BaSr2S3 (C2/m)

This crystal was built from BaSr2S3 (Immm) by rearranging the Sr and Ba atoms into a pattern of space group C2/m.

We optimised the atoms and lattice with plane-wave HSE06 in our DFT code, keeping the symmetry. For comparison we relaxed it with r2SCAN (our DFT code) and PBEsol+SOC (our DFT code).

Computing times, on virtual CPUs of a shared AMD EPYC server
Method | k-points | One run
HSE06 (our DFT code) | 4×4×4 | 62 s on 4 CPUs
HSE06 (VASP) | 2×2×2 | not given
r2SCAN (our DFT code) | 4×4×4 | 62 s on 1 CPU
PBEsol+SOC (our DFT code) | 4×4×4 | 46 s on 2 CPUs
TASK (GPAW) | 4×4×4 | not given
TASK (GPAW, second run) | 4×4×4 | not given
revPBE0 (VASP) | 2×2×2 | not given
HSE06+BSE (VASP) | 4×4×4 | not given
One run is the wall time to compute the 12-atom cell from scratch, at fixed geometry with those k-points, plus any analysis of its bands, orbitals and charges, which differs between methods. Semilocal runs correct the energies, forces and stresses of HSE06 (VASP) for a coarse k-mesh, and a single run's time leaves them out. The time of a method with +BSE in its name includes its semilocal bands and screening, but not the run whose gap it borrows.

The formation energy's elemental references include the S8 molecule.

Property | Method and value
Band gap (eV) | HSE06 gives 3.31, r2SCAN gives 2.76, PBEsol+SOC gives 2.13
Formation energy (eV/atom) | HSE06 gives −2.315, r2SCAN gives −2.460, PBEsol+SOC gives −2.182
Volume per atom (Å³) | HSE06 gives 29.27, r2SCAN gives 29.42, PBEsol+SOC gives 28.29
Harmonic-mean hole mass (m_e) | r2SCAN gives 0.59, PBEsol+SOC gives 0.53

In HSE06 the gap is indirect; the valence edge is mainly S p; the conduction edge is mainly Sr d and Ba d. Excitons were added by the Bethe-Salpeter equation (HSE06+BSE, in VASP), on r2SCAN bands moved rigidly to the gap of HSE06. The equation's k-mesh and limited bands can put its refractive index 5% off, or 10% near the absorption edge. HSE06's gap is often 1 to 3 eV too narrow in a wide-gap crystal, and about 1 eV in a thin film, which puts the excitons too low by as much, and an index up to 15% too high. In HSE06+BSE, the mean refractive index at 589 nm is 2.35.

At 0 K, the machine-learned potential MACE-MPA-0 finds no imaginary vibration at the zone centre.

The crystal is monoclinic (C2/m). Its primitive cell in extended XYZ format, in Å:
12
Lattice="-2.168 -3.0817 6.5406 2.1899 3.0817 6.5333 -4.3594 6.1646 0.0073" pbc="T T T"
S -2.131 -0.064 6.487
S -2.207 6.229 6.487
S 0.052 3.018 8.769
S -4.382 3.147 8.777
S 0.088 3.104 4.358
S -4.433 3.061 4.365
Sr -2.161 3.082 10.899
Sr 0.007 0 4.358
Sr 0.015 0 8.72
Sr 0.022 0 13.07
Ba -2.176 3.082 2.182
Ba -2.169 3.082 6.541

Ba has 6 S at 3.14 to 3.15 Å; Sr has 6 S at 3.02 to 3.10 Å.